Orthorhombic HfNb3O8 from first principles

HfNb3O8 was modelled from TiO2 (I41/amd) by replacing 25% of the Ti by Hf in an ordered pattern, then replacing Ti by Nb.

Method
PBE: plane-wave DFT (VASP), gave the structure
SevenNet-0: machine-learned potential, relaxed for itself

Computing times, on virtual CPUs of a shared server
Method | k-points | One run
PBE (VASP) | 7×6×7 | 2.4 min on 8 CPUs
SevenNet-0 | n/a | under 1 s on 1 CPU
One run is the wall time to compute the 12-atom cell from scratch, at fixed geometry with those k-points, plus any analysis of its bands, orbitals and charges, which differs between methods.

The density of states is a broadened average over interpolated bands, and can be 20% or more from the value at the Fermi level itself. The orbitals' densities at the program's own Fermi level add up to more than the PBE density of states. Two such values in three are over 10% too low, and some by half.

Structure
{"space_group": "C222 (No. 21)", "abc_angstrom": [5.69, 10.083, 5.67], "angles": [90, 90, 90], "sites": [["O", "8l", 0.25, 0.0445, 0.7458], ["O", "4g", 0, 0.2125, 0], ["O", "4h", 0, 0.2962, 0.5], ["Hf", "2a", 0, 0, 0], ["Nb", "2c", 0, 0.5, 0.5], ["Nb", "4k", 0.25, 0.75, 0.246]]}

Properties
Property | Method and value
Formation energy (eV/atom) | PBE gives −2.700, SevenNet-0 gives −2.691
Volume per atom (Å³) | PBE gives 13.55, SevenNet-0 gives 13.55
Density of states within 0.4 eV of E_F (states/eV per atom) | PBE gives 0.70

It has no band gap in PBE, and the states at the Fermi level are mainly Nb d.

Stability
At 0 K, SevenNet-0 finds it unstable, with imaginary vibration at the zone centre (down to 112i cm⁻¹).